Relaxed structures: MgGeAs2

In MgGeAs2, one Mg atom in 8 was replaced by Cu, Ga or Au. All runs used one cell of 32 atoms, in which the atoms and the lattice relaxed.

MgGeAs2 (I-42d), relaxed in PBEsol:
{"group": "I-42d", "cell": {"a": 5.977, "c": 11.014}, "sites": [["As", "8d", 0.2247, 0.25, 0.625], ["Ge", "4b", 0, 0, 0.5], ["Mg", "4a", 0, 0, 0]]}

Cu substituting for Mg in MgGeAs2 (I-42d), 1 in 8, relaxed in r2SCAN:
{"group": "I-4", "cell": {"a": 8.397, "c": 22.005}, "sites": [["As", "8g", 0.0108, 0.2507, 0.3061], ["As", "8g", 0.0124, 0.7411, 0.5651], ["As", "8g", 0.0127, 0.2373, 0.8132], ["As", "8g", 0.0132, 0.7361, 0.0616], ["Cu", "2c", 0, 0.5, 0.25], ["Ge", "4e", 0, 0, 0.2493], ["Ge", "4f", 0, 0.5, 0.5025], ["Ge", "8g", 0.2445, 0.2532, 0.3728], ["Mg", "2a", 0, 0, 0], ["Mg", "2b", 0, 0, 0.5], ["Mg", "2d", 0, 0.5, 0.75], ["Mg", "8g", 0.2455, 0.2535, 0.1267]]}

Cu substituting for Mg in MgGeAs2 (I-42d), 1 in 8, relaxed in PBEsol:
{"group": "I-4", "cell": {"a": 8.392, "c": 21.937}, "sites": [["As", "8g", 0.0104, 0.253, 0.3055], ["As", "8g", 0.0123, 0.7413, 0.5654], ["As", "8g", 0.0127, 0.2373, 0.8133], ["As", "8g", 0.0132, 0.7361, 0.0614], ["Cu", "2c", 0, 0.5, 0.25], ["Ge", "4e", 0, 0, 0.2494], ["Ge", "4f", 0, 0.5, 0.5028], ["Ge", "8g", 0.2436, 0.2535, 0.3727], ["Mg", "2a", 0, 0, 0], ["Mg", "2b", 0, 0, 0.5], ["Mg", "2d", 0, 0.5, 0.75], ["Mg", "8g", 0.2453, 0.2542, 0.1268]]}

Ga substituting for Mg in MgGeAs2 (I-42d), 1 in 8, relaxed in r2SCAN:
{"group": "I-4", "cell": {"a": 8.415, "c": 22.248}, "sites": [["As", "8g", 0.0103, 0.2488, 0.3103], ["As", "8g", 0.0109, 0.7365, 0.0603], ["As", "8g", 0.0139, 0.7418, 0.5649], ["As", "8g", 0.0141, 0.2373, 0.8129], ["Ga", "2c", 0, 0.5, 0.25], ["Ge", "4e", 0, 0, 0.2494], ["Ge", "4f", 0, 0.5, 0.5031], ["Ge", "8g", 0.2433, 0.748, 0.1252], ["Mg", "2a", 0, 0, 0], ["Mg", "2b", 0, 0, 0.5], ["Mg", "2d", 0, 0.5, 0.75], ["Mg", "8g", 0.2468, 0.2489, 0.1252]]}

Ga substituting for Mg in MgGeAs2 (I-42d), 1 in 8, relaxed in PBEsol:
{"group": "I-4", "cell": {"a": 8.422, "c": 22.128}, "sites": [["As", "8g", 0.0095, 0.2487, 0.3103], ["As", "8g", 0.0111, 0.7362, 0.06], ["As", "8g", 0.0139, 0.7423, 0.5652], ["As", "8g", 0.0143, 0.2373, 0.8128], ["Ga", "2c", 0, 0.5, 0.25], ["Ge", "4e", 0, 0, 0.2495], ["Ge", "4f", 0, 0.5, 0.5036], ["Ge", "8g", 0.243, 0.7474, 0.1253], ["Mg", "2a", 0, 0, 0], ["Mg", "2b", 0, 0, 0.5], ["Mg", "2d", 0, 0.5, 0.75], ["Mg", "8g", 0.2463, 0.2484, 0.125]]}

Au substituting for Mg in MgGeAs2 (I-42d), 1 in 8, relaxed in r2SCAN:
{"group": "I-4", "cell": {"a": 8.463, "c": 21.922}, "sites": [["As", "8g", 0.0103, 0.24, 0.3087], ["As", "8g", 0.0114, 0.7392, 0.5641], ["As", "8g", 0.0141, 0.2378, 0.8131], ["As", "8g", 0.0142, 0.7363, 0.0621], ["Au", "2c", 0, 0.5, 0.25], ["Ge", "4e", 0, 0, 0.2484], ["Ge", "4f", 0, 0.5, 0.5013], ["Ge", "8g", 0.2462, 0.2507, 0.3737], ["Mg", "2a", 0, 0, 0], ["Mg", "2b", 0, 0, 0.5], ["Mg", "2d", 0, 0.5, 0.75], ["Mg", "8g", 0.2455, 0.2505, 0.1261]]}

Au substituting for Mg in MgGeAs2 (I-42d), 1 in 8, relaxed in PBEsol:
{"group": "I-4", "cell": {"a": 8.47, "c": 21.8}, "sites": [["As", "8g", 0.0095, 0.242, 0.3084], ["As", "8g", 0.0114, 0.7396, 0.5644], ["As", "8g", 0.0142, 0.2378, 0.8131], ["As", "8g", 0.0145, 0.7363, 0.0617], ["Au", "2c", 0, 0.5, 0.25], ["Ge", "4e", 0, 0, 0.2486], ["Ge", "4f", 0, 0.5, 0.5017], ["Ge", "8g", 0.2453, 0.2511, 0.3736], ["Mg", "2a", 0, 0, 0], ["Mg", "2b", 0, 0, 0.5], ["Mg", "2d", 0, 0.5, 0.75], ["Mg", "8g", 0.2449, 0.2503, 0.1259]]}
